Relaxed structures: TiNiCu2

The crystal structure of TiNiCu2 was changed from P4/nmm to P21/m or F-43m. The composition was held, and the atoms and the lattice relaxed within each structure's symmetry.

TiNiCu2 (P4/nmm), relaxed in PBEsol (our DFT code):
{"group": "P4/nmm", "origin": 2, "cell": {"a": 3.062, "c": 10.442}, "sites": [["Cu", "2c", 0.25, 0.25, 0.0593], ["Cu", "2c", 0.25, 0.25, 0.5568], ["Ni", "2c", 0.25, 0.25, 0.3114], ["Ti", "2c", 0.25, 0.25, 0.8029]]}

TiNiCu2 (P4/nmm), relaxed in MS1 (VASP):
{"group": "P4/nmm", "origin": 2, "cell": {"a": 3.071, "c": 10.459}, "sites": [["Cu", "2c", 0.25, 0.25, 0.0589], ["Cu", "2c", 0.25, 0.25, 0.5561], ["Ni", "2c", 0.25, 0.25, 0.3128], ["Ti", "2c", 0.25, 0.25, 0.8026]]}

TiNiCu2 (P4/nmm), relaxed in HSE06 (our DFT code):
{"group": "P4/nmm", "origin": 2, "cell": {"a": 3.091, "c": 10.555}, "sites": [["Cu", "2c", 0.25, 0.25, 0.0592], ["Cu", "2c", 0.25, 0.25, 0.5566], ["Ni", "2c", 0.25, 0.25, 0.3083], ["Ti", "2c", 0.25, 0.25, 0.8012]]}

TiNiCu2 (P21/m), relaxed in PBEsol (our DFT code):
{"group": "P2_1/m", "cell": {"a": 5.069, "b": 3.754, "c": 5.534, "beta": 112.18}, "sites": [["Cu", "2e", 0.0752, 0.25, 0.3906], ["Cu", "2e", 0.4272, 0.75, 0.6313], ["Ni", "2e", 0.2859, 0.25, 0.8795], ["Ti", "2e", 0.2226, 0.75, 0.1254]]}

TiNiCu2 (F-43m), unstable to distortion according to a learned potential, relaxed in r2SCAN (our DFT code):
{"group": "F-43m", "cell": {"a": 5.812}, "sites": [["Cu", "4b", 0, 0, 0.5], ["Cu", "4d", 0.25, 0.25, 0.75], ["Ni", "4c", 0.25, 0.25, 0.25], ["Ti", "4a", 0, 0, 0]]}

TiNiCu2 (F-43m), unstable to distortion according to a learned potential, relaxed in PBEsol (our DFT code):
{"group": "F-43m", "cell": {"a": 5.787}, "sites": [["Cu", "4b", 0, 0, 0.5], ["Cu", "4d", 0.25, 0.25, 0.75], ["Ni", "4c", 0.25, 0.25, 0.25], ["Ti", "4a", 0, 0, 0]]}

TiNiCu2 (F-43m), unstable to distortion according to a learned potential, relaxed in MS1 (VASP):
{"group": "F-43m", "cell": {"a": 5.801}, "sites": [["Cu", "4b", 0, 0, 0.5], ["Cu", "4d", 0.25, 0.25, 0.75], ["Ni", "4c", 0.25, 0.25, 0.25], ["Ti", "4a", 0, 0, 0]]}

TiNiCu2 (F-43m), unstable to distortion according to a learned potential, relaxed in HSE06 (our DFT code):
{"group": "F-43m", "cell": {"a": 5.844}, "sites": [["Cu", "4b", 0, 0, 0.5], ["Cu", "4d", 0.25, 0.25, 0.75], ["Ni", "4c", 0.25, 0.25, 0.25], ["Ti", "4a", 0, 0, 0]]}
